Relaxed structures: Sr2HfTiO6

Biaxial strain was applied to Sr2HfTiO6 in the (001) plane. Positive strain is tensile. Indices refer to the conventional cell of the ordered crystal (Amm2). On the cubic axes of the simpler crystal in which Ti and Hf aren't told apart, (001) is of the type {110}. The atoms and the rest of the lattice relaxed, so that the only stress is the imposed one.

Sr2HfTiO6 (Amm2), unstable to distortion according to a learned potential, relaxed in r2SCAN (VASP):
{"group": "Amm2", "cell": {"a": 7.96, "b": 5.712, "c": 5.741}, "sites": [["Hf", "2b", 0.5, 0, 0.506], ["O", "4c", 0.2403, 0, 0.5196], ["O", "4d", 0, 0.2457, 0.264], ["O", "4e", 0.5, 0.2473, 0.7623], ["Sr", "4c", 0.2399, 0, 0.9897], ["Ti", "2a", 0, 0, 0.4807]]}

Sr2HfTiO6 (Amm2), -0.75% biaxial strain in the (001) plane, relaxed in r2SCAN (VASP):
{"group": "Amm2", "cell": {"a": 7.9, "b": 5.669, "c": 5.773}, "sites": [["Hf", "2b", 0.5, 0, 0.5059], ["O", "4c", 0.2403, 0, 0.5214], ["O", "4d", 0, 0.246, 0.2638], ["O", "4e", 0.5, 0.2474, 0.7624], ["Sr", "4c", 0.2401, 0, 0.9885], ["Ti", "2a", 0, 0, 0.4799]]}

Sr2HfTiO6 (Amm2), -0.75% biaxial strain in the (001) plane, relaxed in LDA (GPAW):
{"group": "Amm2", "cell": {"a": 7.799, "b": 5.608, "c": 5.73}, "sites": [["Hf", "2b", 0.5, 0, 0.5053], ["O", "4c", 0.2392, 0, 0.5265], ["O", "4d", 0, 0.2464, 0.262], ["O", "4e", 0.5, 0.2431, 0.768], ["Sr", "4c", 0.239, 0, 0.9814], ["Ti", "2a", 0, 0, 0.4768]]}

Sr2HfTiO6 (Amm2), +0.75% biaxial strain in the (001) plane, relaxed in r2SCAN (VASP):
{"group": "Amm2", "cell": {"a": 8.02, "b": 5.755, "c": 5.711}, "sites": [["Hf", "2b", 0.5, 0, 0.5059], ["O", "4c", 0.2404, 0, 0.5181], ["O", "4d", 0, 0.2454, 0.2644], ["O", "4e", 0.5, 0.2472, 0.7622], ["Sr", "4c", 0.2398, 0, 0.9906], ["Ti", "2a", 0, 0, 0.4813]]}

Sr2HfTiO6 (Amm2), +0.75% biaxial strain in the (001) plane, relaxed in LDA (GPAW):
{"group": "Amm2", "cell": {"a": 7.917, "b": 5.693, "c": 5.658}, "sites": [["Hf", "2b", 0.5, 0, 0.5057], ["O", "4c", 0.2395, 0, 0.5212], ["O", "4d", 0, 0.2462, 0.2619], ["O", "4e", 0.5, 0.2414, 0.7701], ["Sr", "4c", 0.2385, 0, 0.9836], ["Ti", "2a", 0, 0, 0.4783]]}

Sr2HfTiO6 (Amm2), +1.5% biaxial strain in the (001) plane, relaxed in r2SCAN (VASP):
{"group": "Amm2", "cell": {"a": 8.079, "b": 5.798, "c": 5.682}, "sites": [["Hf", "2b", 0.5, 0, 0.506], ["O", "4c", 0.2405, 0, 0.5168], ["O", "4d", 0, 0.2449, 0.2646], ["O", "4e", 0.5, 0.2471, 0.7621], ["Sr", "4c", 0.2396, 0, 0.9916], ["Ti", "2a", 0, 0, 0.4816]]}

Sr2HfTiO6 (Amm2), +1.5% biaxial strain in the (001) plane, relaxed in LDA (GPAW):
{"group": "Amm2", "cell": {"a": 7.976, "b": 5.735, "c": 5.624}, "sites": [["Hf", "2b", 0.5, 0, 0.5059], ["O", "4c", 0.2396, 0, 0.519], ["O", "4d", 0, 0.2459, 0.262], ["O", "4e", 0.5, 0.2408, 0.7708], ["Sr", "4c", 0.2383, 0, 0.9847], ["Ti", "2a", 0, 0, 0.4789]]}

Sr2HfTiO6 (Amm2), +1.5% biaxial strain in the (001) plane, other dimensions held, relaxed in r2SCAN (VASP):
{"group": "Amm2", "cell": {"a": 8.079, "b": 5.798, "c": 5.742}, "sites": [["Hf", "2b", 0.5, 0, 0.506], ["O", "4c", 0.2405, 0, 0.5187], ["O", "4d", 0, 0.2444, 0.2661], ["O", "4e", 0.5, 0.2464, 0.7638], ["Sr", "4c", 0.2398, 0, 0.9879], ["Ti", "2a", 0, 0, 0.4789]]}

Sr2HfTiO6 (Amm2), +1.5% biaxial strain in the (001) plane, other dimensions held, relaxed in LDA (GPAW):
{"group": "Amm2", "cell": {"a": 7.976, "b": 5.735, "c": 5.693}, "sites": [["Hf", "2b", 0.5, 0, 0.5059], ["O", "4c", 0.2394, 0, 0.5219], ["O", "4d", 0, 0.2454, 0.2643], ["O", "4e", 0.5, 0.2412, 0.7709], ["Sr", "4c", 0.2384, 0, 0.9805], ["Ti", "2a", 0, 0, 0.4766]]}
